Relaxed structures: BaH2O7Br2

In BaH2O7Br2, one O atom in 14 (site 4 of 4) was replaced by P, S or Se. All runs used one cell of 24 atoms, in which the atoms and the lattice relaxed.

BaH2O7Br2 (C2/c), relaxed in r2SCAN (our DFT code):
{"group": "C2/c", "cell": {"a": 12.88, "b": 7.941, "c": 9.061, "beta": 131.66}, "sites": [["Ba", "4e", 0, 0.1404, 0.75], ["Br", "8f", 0.191, 0.4718, 0.1917], ["H", "8f", 0.0373, 0.2701, 0.3631], ["O", "4e", 0, 0.1995, 0.25], ["O", "8f", 0.1011, 0.3484, 0.605], ["O", "8f", 0.1458, 0.0315, 0.1321], ["O", "8f", 0.1888, 0.4079, 0.0147]]}

BaH2O7Br2 (C2/c), relaxed in PBEsol (VASP):
{"group": "C2/c", "cell": {"a": 12.786, "b": 7.919, "c": 8.973, "beta": 131.82}, "sites": [["Ba", "4e", 0, 0.1379, 0.75], ["Br", "8f", 0.1879, 0.4728, 0.1868], ["H", "8f", 0.0376, 0.267, 0.3671], ["O", "4e", 0, 0.1959, 0.25], ["O", "8f", 0.0951, 0.3451, 0.5949], ["O", "8f", 0.1461, 0.0348, 0.133], ["O", "8f", 0.1875, 0.4059, 0.0088]]}

BaH2O7Br2 (C2/c), relaxed in OFR2 (VASP):
{"group": "C2/c", "cell": {"a": 12.788, "b": 7.836, "c": 9.039, "beta": 131.96}, "sites": [["Ba", "4e", 0, 0.139, 0.75], ["Br", "8f", 0.1902, 0.4707, 0.1897], ["H", "8f", 0.0377, 0.2725, 0.3655], ["O", "4e", 0, 0.1998, 0.25], ["O", "8f", 0.097, 0.3447, 0.6011], ["O", "8f", 0.1427, 0.034, 0.1299], ["O", "8f", 0.1891, 0.4073, 0.01]]}

S substituting for O (site 4 of 4) in BaH2O7Br2 (C2/c), 1 in 14, relaxed in r2SCAN (our DFT code) (doubtful):
24
Lattice="6.7678 -4.1365 -0.2533 6.566 3.8109 -0.077 0.3525 -3.8406 6.8371" pbc="T T T"
O 7.915 -3.824 0.692
O 7.083 1.14 0.673
H 5.328 -1.949 0.908
Br 7.872 -0.222 1.241
Ba 11.897 -1.347 1.482
O 5.33 -2.474 1.726
Br 2.187 -0.189 2.133
H 4.916 -1.959 2.436
O 8.908 0.307 2.426
O 9.653 -2.918 2.458
O 7.915 -4.808 3.082
O 5.968 0.643 3.435
H 8.8 -2.262 3.996
O 4.219 -1.238 4.067
O 4.61 -4.357 4.173
Br 11.674 -3.962 4.379
O 8.303 -1.809 4.7
Ba 1.889 -2.942 5.087
Br 5.574 -3.842 5.425
H 8.337 -2.387 5.475
O 5.927 -0.322 5.844
O 6.237 -5.249 6.025
S 9.576 -4.509 6.478
O 4.47 -3.357 6.577

S substituting for O (site 4 of 4) in BaH2O7Br2 (C2/c), 1 in 14, relaxed in PBEsol (VASP):
24
Lattice="6.6316 -4.0941 -0.1928 6.5416 3.9457 -0.0193 0.3529 -3.8791 6.6742" pbc="T T T"
O 7.061 1.305 0.56
O 7.785 -3.766 0.732
H 5.324 -1.936 0.888
Br 7.794 -0.099 1.187
Ba 11.737 -1.173 1.538
O 5.195 -2.491 1.701
Br 2.199 -0.175 2.127
O 8.864 0.435 2.365
H 4.891 -1.924 2.452
O 9.499 -2.847 2.57
O 7.767 -4.813 3.113
O 5.948 0.763 3.331
H 8.664 -2.243 4.035
O 4.245 -1.204 3.974
O 4.516 -4.366 4.148
Br 11.498 -3.826 4.337
O 8.196 -1.681 4.703
Ba 1.849 -3.009 4.936
Br 5.522 -3.789 5.363
H 8.081 -2.185 5.545
O 5.909 -0.166 5.77
O 6.212 -5.185 6.016
S 9.477 -4.592 6.308
O 4.432 -3.242 6.519

S substituting for O (site 4 of 4) in BaH2O7Br2 (C2/c), 1 in 14, relaxed in OFR2 (VASP):
24
Lattice="6.6313 -4.0238 -0.2413 6.5347 3.8712 -0.0504 0.3165 -3.7966 6.7316" pbc="T T T"
O 7.016 1.271 0.609
O 7.75 -3.688 0.664
H 5.311 -1.853 0.892
Br 7.797 -0.123 1.202
Ba 11.702 -1.156 1.495
O 5.25 -2.387 1.721
Br 2.169 -0.169 2.113
H 4.873 -1.827 2.44
O 8.895 0.413 2.368
O 9.496 -2.761 2.476
O 7.733 -4.697 3.078
O 5.939 0.732 3.355
H 8.634 -2.203 3.978
O 4.175 -1.183 4.03
O 4.454 -4.27 4.139
Br 11.487 -3.75 4.335
O 8.129 -1.678 4.646
Ba 1.837 -2.922 4.976
Br 5.477 -3.721 5.365
H 8.088 -2.211 5.471
O 5.896 -0.201 5.813
O 6.183 -5.14 5.961
S 9.427 -4.435 6.321
O 4.389 -3.227 6.56

S substituting for O (site 4 of 4) in BaH2O7Br2 (C2/c), 1 in 14, relaxed in HSE06 (our DFT code):
24
Lattice="6.8219 -4.2401 -0.2025 6.6622 3.9773 -0.0526 0.3723 -3.9906 6.7984" pbc="T T T"
O 7.215 1.183 0.615
O 8.022 -3.976 0.759
H 5.388 -2.078 0.897
Br 7.952 -0.166 1.248
Ba 12.086 -1.335 1.521
O 5.333 -2.63 1.693
Br 2.237 -0.189 2.154
H 5.007 -2.086 2.423
O 8.954 0.386 2.43
O 9.698 -3.024 2.54
O 8.027 -4.957 3.121
O 6.028 0.739 3.444
O 4.37 -1.205 4.032
O 4.717 -4.483 4.148
H 8.906 -2.301 4.122
Br 11.806 -4.03 4.408
O 8.485 -1.762 4.808
Ba 1.897 -3.068 5.071
Br 5.651 -3.972 5.403
H 8.367 -2.314 5.592
O 6.013 -0.244 5.815
O 6.258 -5.359 6.054
S 9.686 -4.742 6.526
O 4.546 -3.418 6.495

Se substituting for O (site 4 of 4) in BaH2O7Br2 (C2/c), 1 in 14, relaxed in r2SCAN (our DFT code):
24
Lattice="6.3743 -3.8122 -0.2655 6.9309 4.7045 0.1214 0.057 -3.9093 6.6878" pbc="T T T"
O 7.525 -3.529 0.673
O 7.107 1.856 0.685
H 5.231 -1.538 0.853
Br 7.861 0.483 1.313
O 4.911 -2.022 1.634
Ba 11.899 -0.006 1.625
Br 2.163 0.011 2.229
H 4.94 -1.424 2.397
O 8.992 1.013 2.431
O 8.894 -2.306 2.574
O 7.478 -4.496 3.059
O 6.026 1.49 3.469
O 4.316 -3.973 4.042
O 4.533 -0.606 4.093
H 8.466 -1.58 4.242
Br 11.348 -2.907 4.368
Ba 1.578 -2.992 4.956
O 8.432 -0.967 4.994
Br 5.292 -3.536 5.324
H 8.014 -1.437 5.734
O 5.961 -4.961 5.869
O 6.007 0.603 5.902
Se 9.248 -4.152 6.272
O 4.182 -3.135 6.476

Se substituting for O (site 4 of 4) in BaH2O7Br2 (C2/c), 1 in 14, relaxed in PBEsol (VASP) (doubtful: this method may have relaxed the cell to another structure than the given one):
24
Lattice="6.131 -3.5394 -0.2874 7.0578 5.0183 0.1893 -0.0983 -3.8411 6.6018" pbc="T T T"
Se 9.177 -0.349 -0.134
O 7.075 2.275 0.522
H 5.072 -1.222 0.678
O 1.162 0.242 0.998
Br 7.796 0.909 1.299
O 4.653 -1.672 1.459
Ba 11.752 0.67 1.637
H 4.869 -1.142 2.267
Br 2.076 -0.02 2.38
O 8.936 1.521 2.42
O 8.551 -2.064 2.738
O 7.045 -4.224 3.135
O 5.902 1.903 3.478
O 4.095 -3.58 3.937
O 4.835 -0.498 3.931
Br 11.038 -2.482 4.267
H 8.317 -1.203 4.289
Ba 1.345 -2.984 4.923
Br 5.159 -3.101 5.145
O 8.466 -0.631 5.082
O 12.051 -2.574 5.608
O 5.766 -4.51 5.828
H 7.913 -1.014 5.827
O 4.038 -2.599 6.329
